Tetragonal Cd2YSnN from first principles

Cd2YSnN was built from Mg2YSnN (P4/mmm) by replacing Mg by Cd.

The DFT code relaxed the cell in PBEsol, with the DFT code's soft PAW datasets, plane waves to 420 eV, Gaussian smearing of 0.1 eV. A copy was also relaxed with the machine-learned potential PET-OMat-S.

Computing times, on virtual CPUs of a shared AMD EPYC server
Method | k-points | One run
PBEsol | 8×8×8 | 30 s on 1 CPU
r2SCAN | 8×8×8 | 25 s on 1 CPU
HSE06 | 7×7×7 | 35 s on 4 CPUs
PET-OMat-S | n/a | under 1 s on 1 CPU
One run is the wall time to compute the 5-atom cell from scratch, at fixed geometry with those k-points, plus any analysis of its bands, orbitals and charges, which differs between methods.

A machine-learned potential finds that this structure, once disturbed, distorts and gains at least 38 meV per atom. The plasma energy is the unscreened one, from the bands' slopes on the Fermi surface, which was sampled on a fine grid of its own, and not on the k-mesh. It is not the plasmon's energy, which is shifted by transitions between bands. Among metals that have been measured, Drude fits to optical data mostly come within 10% of such values for simple and noble metals. They are up to about 40% lower for transition metals and their compounds, and lower still for strongly correlated ones. The mean over directions is a root mean square. The product ρλ of resistivity and mean free path follows from the Fermi surface alone, which was sampled on a fine grid of its own, and not on the k-mesh. It assumes one mean free path λ for all electrons, and gives neither ρ nor λ by itself. The smaller it is, the less resistivity a thin film's or wire's surfaces add. As a guide to real films it is rough: among metals that have been measured, fits to resistivity against thickness match it for some, and are larger for most, at times tenfold. The mean over directions is a harmonic one.

Property | PBEsol | PET-OMat-S
Formation energy (eV/atom) | −0.325 | −0.263
Volume per atom (Å³) | 19.80 | 21.09
Drude plasma energy (mean over directions), in eV | 3.93 | n/a
Resistivity times mean free path, ρλ (mean over directions), in 10⁻¹⁶ Ω m² | 24.5 | n/a

It has no band gap in PBEsol. It has none in HSE06 either.

At 0 K, PBEsol finds it unstable, with imaginary vibration at the zone centre (down to 33i cm⁻¹).

{"space_group": "P4/mmm (No. 123)", "abc_angstrom": [4.613, 4.613, 4.652], "angles": [90, 90, 90], "sites": [["N", "1b", 0, 0, 0.5], ["Cd", "2e", 0, 0.5, 0.5], ["Y", "1a", 0, 0, 0], ["Sn", "1c", 0.5, 0.5, 0]]}